Relaxed structures: Mo2SeTe3

The amount of Cl in Mo2SeTe3 was varied, by putting it in place of one Se atom (site 2 of 2) in cells of 48 and 24 atoms. In each cell the atoms and the lattice relaxed.

Cl substituting for Se (site 2 of 2) in Mo2SeTe3 (P3m1), 12.5% Cl, spin-polarized, relaxed in rVV10:
{"group": "P3m1", "cell": {"a": 7.081, "c": 27.837}, "sites": [["Cl", "1a", 0, 0, 0.439], ["Mo", "1a", 0, 0, 0.1265], ["Mo", "1a", 0, 0, 0.6265], ["Mo", "1b", "1/3", "2/3", 0.3841], ["Mo", "1b", "1/3", "2/3", 0.8689], ["Mo", "3d", 0.3333, "1/6", 0.8689], ["Mo", "3d", 0.3435, 0.1718, 0.3847], ["Mo", "3d", 0.5, 0, 0.6264], ["Mo", "3d", 0.5001, 0.0002, 0.1265], ["Se", "1b", "1/3", "2/3", 0.6843], ["Se", "3d", 0.0012, 0.5006, 0.4423], ["Se", "3d", 0.3335, 0.1668, 0.6843], ["Te", "1a", 0, 0, 0.3187], ["Te", "1a", 0, 0, 0.8025], ["Te", "1a", 0, 0, 0.9352], ["Te", "1b", "1/3", "2/3", 0.0601], ["Te", "1b", "1/3", "2/3", 0.1927], ["Te", "1b", "1/3", "2/3", 0.5596], ["Te", "3d", 0, 0.5, 0.8025], ["Te", "3d", 0.3329, 0.1664, 0.5596], ["Te", "3d", 0.3332, 0.1666, 0.1928], ["Te", "3d", 0.3333, 0.1667, 0.0601], ["Te", "3d", 0.5, 0, 0.9352], ["Te", "3d", 0.5007, 0.0013, 0.3174]]}

Cl substituting for Se (site 2 of 2) in Mo2SeTe3 (P3m1), 25% Cl, relaxed in rVV10:
24
Lattice="-3.5317 0 0 1.7658 3.0585 0 0 0 -55.821" pbc="T T T"
Te -1.766 1.02 -53.999
Mo 0 2.039 -52.153
Te -1.766 1.02 -50.302
Se 0 2.039 -47.036
Mo -1.766 1.02 -45.423
Te 0 2.039 -43.56
Se -1.766 1.02 -40.269
Mo 0 2.039 -38.655
Te -1.766 1.02 -36.791
Te 0 2.039 -33.291
Mo -1.766 1.02 -31.444
Te 0 2.039 -29.591
Te -1.766 1.02 -26.096
Mo 0 2.039 -24.249
Te -1.766 1.02 -22.397
Se 0 2.039 -19.11
Mo -1.766 1.02 -17.497
Te 0 2.039 -15.633
Cl -1.766 1.02 -12.376
Mo 0 2.039 -10.656
Te -1.766 1.02 -8.841
Te 0 2.039 -5.343
Mo -1.766 1.02 -3.495
Te 0 2.039 -1.644
